Relaxed structures: HfTaSi

In HfTaSi, a fraction x of the Ta atoms was replaced by W. Every composition used one cell of 12 atoms with 4 of these sites, and the atoms and the lattice relaxed.

HfTaSi (P4/nmm), relaxed in AM05 (VASP):
{"group": "P4/nmm", "origin": 2, "cell": {"a": 3.777, "c": 7.297}, "sites": [["Hf", "2c", 0.25, 0.25, 0.6378], ["Si", "2c", 0.25, 0.25, 0.2625], ["Ta", "2a", 0.25, 0.75, 0]]}

HfTaSi (P4/nmm), relaxed in r2SCAN-L (VASP):
{"group": "P4/nmm", "origin": 2, "cell": {"a": 3.811, "c": 7.335}, "sites": [["Hf", "2c", 0.25, 0.25, 0.6374], ["Si", "2c", 0.25, 0.25, 0.2626], ["Ta", "2a", 0.25, 0.75, 0]]}

HfTaSi (P4/nmm), relaxed in rev-vdW-DF2 (CP2K):
{"group": "P4/nmm", "origin": 2, "cell": {"a": 3.804, "c": 7.36}, "sites": [["Hf", "2c", 0.25, 0.25, 0.6369], ["Si", "2c", 0.25, 0.25, 0.2631], ["Ta", "2a", 0.25, 0.75, 0]]}

Hf4Ta3WSi4 (I-42m), relaxed in PBEsol (our DFT code):
{"group": "I-42m", "cell": {"a": 5.322, "c": 14.534}, "sites": [["Hf", "8i", 0.2491, 0.2491, 0.3189], ["Si", "8i", 0.2476, 0.2476, 0.1314], ["Ta", "2b", 0, 0, 0.5], ["Ta", "4c", 0, 0.5, 0], ["W", "2a", 0, 0, 0]]}

Hf2TaWSi2 (P-4m2), relaxed in r2SCAN (our DFT code):
{"group": "P-4m2", "cell": {"a": 3.771, "c": 7.262}, "sites": [["Hf", "2g", 0, 0.5, 0.3606], ["Si", "2g", 0, 0.5, 0.7379], ["Ta", "1b", 0.5, 0.5, 0], ["W", "1a", 0, 0, 0]]}

Hf2TaWSi2 (P-4m2), relaxed in PBEsol (our DFT code):
{"group": "P-4m2", "cell": {"a": 3.749, "c": 7.226}, "sites": [["Hf", "2g", 0, 0.5, 0.3603], ["Si", "2g", 0, 0.5, 0.7366], ["Ta", "1b", 0.5, 0.5, 0], ["W", "1a", 0, 0, 0]]}

Hf2TaWSi2 (P-4m2), relaxed in AM05 (VASP):
{"group": "P-4m2", "cell": {"a": 3.741, "c": 7.215}, "sites": [["Hf", "2g", 0, 0.5, 0.3601], ["Si", "2g", 0, 0.5, 0.737], ["Ta", "1b", 0.5, 0.5, 0], ["W", "1a", 0, 0, 0]]}

Hf2TaWSi2 (P-4m2), relaxed in r2SCAN-L (VASP):
{"group": "P-4m2", "cell": {"a": 3.779, "c": 7.251}, "sites": [["Hf", "2g", 0, 0.5, 0.3608], ["Si", "2g", 0, 0.5, 0.7372], ["Ta", "1b", 0.5, 0.5, 0], ["W", "1a", 0, 0, 0]]}

Hf2TaWSi2 (P-4m2), relaxed in r2SCAN+SOC (our DFT code):
{"group": "P-4m2", "cell": {"a": 3.774, "c": 7.246}, "sites": [["Hf", "2g", 0, 0.5, 0.3603], ["Si", "2g", 0, 0.5, 0.7382], ["Ta", "1b", 0.5, 0.5, 0], ["W", "1a", 0, 0, 0]]}

Hf2TaWSi2 (P-4m2), relaxed in HSE06 (our DFT code):
{"group": "P-4m2", "cell": {"a": 3.772, "c": 7.265}, "sites": [["Hf", "2g", 0, 0.5, 0.3615], ["Si", "2g", 0, 0.5, 0.7393], ["Ta", "1b", 0.5, 0.5, 0], ["W", "1a", 0, 0, 0]]}

Hf2TaWSi2 (P-4m2), relaxed in rev-vdW-DF2 (CP2K):
{"group": "P-4m2", "cell": {"a": 3.771, "c": 7.274}, "sites": [["Hf", "2g", 0, 0.5, 0.3608], ["Si", "2g", 0, 0.5, 0.7361], ["Ta", "1b", 0.5, 0.5, 0], ["W", "1a", 0, 0, 0]]}

HfWSi (P4/nmm), relaxed in r2SCAN (our DFT code):
{"group": "P4/nmm", "origin": 2, "cell": {"a": 3.753, "c": 7.155}, "sites": [["Hf", "2c", 0.25, 0.25, 0.6424], ["Si", "2c", 0.25, 0.25, 0.2614], ["W", "2a", 0.25, 0.75, 0]]}

HfWSi (P4/nmm), relaxed in PBEsol (our DFT code):
{"group": "P4/nmm", "origin": 2, "cell": {"a": 3.736, "c": 7.118}, "sites": [["Hf", "2c", 0.25, 0.25, 0.3572], ["Si", "2c", 0.25, 0.25, 0.7377], ["W", "2a", 0.25, 0.75, 0]]}

HfWSi (P4/nmm), relaxed in r2SCAN-L (VASP):
{"group": "P4/nmm", "origin": 2, "cell": {"a": 3.762, "c": 7.144}, "sites": [["Hf", "2c", 0.25, 0.25, 0.6425], ["Si", "2c", 0.25, 0.25, 0.2624], ["W", "2a", 0.25, 0.75, 0]]}

HfWSi (P4/nmm), relaxed in HSE06 (our DFT code):
{"group": "P4/nmm", "origin": 2, "cell": {"a": 3.752, "c": 7.154}, "sites": [["Hf", "2c", 0.25, 0.25, 0.3579], ["Si", "2c", 0.25, 0.25, 0.7398], ["W", "2a", 0.25, 0.75, 0]]}

HfWSi (P4/nmm), relaxed in rev-vdW-DF2 (CP2K):
{"group": "P4/nmm", "origin": 2, "cell": {"a": 3.756, "c": 7.166}, "sites": [["Hf", "2c", 0.25, 0.25, 0.6426], ["Si", "2c", 0.25, 0.25, 0.2635], ["W", "2a", 0.25, 0.75, 0]]}
